CoPdS3 (R3c)

CoPdS3 was built from CoPdO3 (R-3) by rearranging the Co and Pd atoms into a pattern of space group R3, then replacing O by S.

Method
VASP relaxed the cell in r2SCAN, with PBE PAW potentials (S, Co, Pd), a 520 eV cutoff, Gaussian smearing of 0.1 eV. A copy was also relaxed with PBEsol (VASP) and the machine-learned potential PET-OMAD-S.

Computing times, on virtual CPUs of a shared Intel Xeon server
Method | k-points | One run
r2SCAN (VASP) | 6×6×6 | not given
PBEsol (VASP) | 6×6×6 | not given
TM (VASP) | 6×6×6 | not given
PET-OMAD-S | n/a | under 1 s on 1 CPU
PBEsol+DMFT (w2dynamics) | 6×6×6 | 12 min on 8 CPUs
One run is the wall time to compute the 10-atom cell from scratch, at fixed geometry with those k-points, plus any analysis of its bands, orbitals and charges, which differs between methods. DMFT's k-points and times are for primitive cells, which can have fewer atoms, and one run covers its bands and all the iterations of its loop.

The properties listed below are for a state with no moment on Co. The formation energy's elemental references include the S8 molecule. The density of states is a broadened average over interpolated bands, and can be 20% or more from the value at the Fermi level itself.

Properties
Property | Method and value
Formation energy (eV/atom) | r2SCAN gives −0.336, PBEsol gives −0.368
Volume per atom (Å³) | r2SCAN gives 15.83, PBEsol gives 15.28, PET-OMAD-S gives 15.22
Bulk modulus (GPa) | PET-OMAD-S gives 134
Density of states at E_F (states/eV per atom) | r2SCAN gives 0.61, PBEsol gives 0.66

It has no band gap in r2SCAN, and the states at the Fermi level are mainly Co d, Pd d and S p. Dynamical mean-field theory (PBEsol+DMFT in w2dynamics; U = 8.1 eV and J = 0.88 eV on Co d; U = 5.2 eV and J = 0.7 eV on Pd d; a static U of 3 eV on S p) describes the paramagnet at 600 K. Such results depend on U and J, and some true Mott insulators stay metals. The paramagnet is a Fermi liquid. It has a mass enhancement of 1.3 and no large unscreened d moment.

Stability
At 0 K, PET-OMAD-S finds no imaginary vibration in a supercell of 80 atoms.

Structure
data_CoPdS3
_symmetry_space_group_name_H-M 'R3c'
_symmetry_Int_Tables_number 161
_cell_length_a 5.921
_cell_length_b 5.921
_cell_length_c 15.64
_cell_angle_alpha 90
_cell_angle_beta 90
_cell_angle_gamma 120
loop_
_atom_site_label
_atom_site_fract_x
_atom_site_fract_y
_atom_site_fract_z
S1 0.3733 0.0179 0.084
Co1 0 0 0.3468
Pd1 0 0 0.1512